Crystal record: Rb2CrSn3O9 (P63/mmc)

The starting structure is that of Rb2TiSi3O9 (P63/m), with Ti replaced by Cr, and Si replaced by Sn.

Method
VASP relaxed the atoms and the lattice in PBE+U, with PBE PAW potentials (O, Cr_pv, Rb_sv, Sn_d), a 520 eV cutoff, Gaussian smearing of 0.05 eV, U = 3.7 eV on Cr d and 4×4×2 k-points along the computed cell's own vectors. r2SCAN was run once at that geometry, with no U, from the same starting spins. Its potential for Cr has the 3p shell in the core. The spins are collinear and spin–orbit coupling is left out, so no moment has an orbital part. An atom's moment is the part within a sphere round it, so the atoms' moments needn't add up to the cell's. In a test, such moments on V to Ni lay typically 0.2 to 0.4 μB from measured ordered moments. In a test, a search of spin orders like the one below ended with antiparallel spins for three in four known antiferromagnets, and with parallel ones for seven in eight ferromagnets.

Computing times, on virtual CPUs of a shared server
Method | k-points | Work | Runs | Total CPU time
PBE+U (VASP) | 4×4×2 | 1 cell of 30 atoms, relaxed | 3 | 3.1 h
r2SCAN (VASP) | 4×4×2 | 1 cell of 30 atoms, fixed geometry | 1 | 60 min
A total includes any relaxation, mostly from another method's geometry, and further runs for band edges, spin states, other properties or references, whose cells and meshes can differ.

The atoms moved far, or the cell changed much in shape, as it relaxed. So its bonds may not be those of the starting structure. The PBE+U formation energy is against the pure elements, each relaxed by the same method but with no U on Cr. It includes the fitted corrections of Wang et al. (2021) that the Materials Project uses: −0.687 eV for each O and −1.999 eV for each Cr. In a test on known compounds, such values lay typically 0.05 eV per atom from measured enthalpies, and over 0.18 in one case of ten. It doesn't show whether the crystal is stable against other compounds.

Results
Property | Method and value
Net spin moment of the 30-atom cell | PBE+U gives 4.00 μB, r2SCAN gives 4.00 μB
Formation energy | PBE+U gives −1.924 eV/atom
Volume | PBE+U gives 15.53 Å³ per atom

In PBE+U the state given has parallel spins, and a gap at the computed k-points. Its spins started with sizes of 4 μB on Cr. The crystal was first relaxed from a start with parallel spins, and one other pattern of signs was then tried at that geometry. The first state is the one given. The other had antiparallel spins that cancel, and lay 570 meV per atom of Cr above it. An order that wasn't tried may lie lower. The relaxation kept the symmetry of the atoms and their starting spins. Any distortions of under 0.02 Å were then averaged out. The crystal started in the space group P63/m and ended in P63/mmc.

Structure
The crystal is hexagonal, P63/mmc (No. 194), with a = 7.234 Å, c = 10.283 Å. These and the sites are of the conventional cell, and the computed one has 30 atoms.

Element | Site | Position | Spin moment in PBE+U (μB) | Spin moment in r2SCAN (μB)
O | 12k | 0.1185, 0.2371, 0.1203 | −0.03 | −0.04
O | 6h | 0.5289, 0.0577, 1/4 | 0.01 | 0.00
Cr | 2a | 0, 0, 0 | 2.08 | 2.12
Rb | 4f | 1/3, 2/3, 0.0663 | 0.00 | 0.00
Sn | 6h | 0.3077, 0.1538, 1/4 | 0.02 | 0.03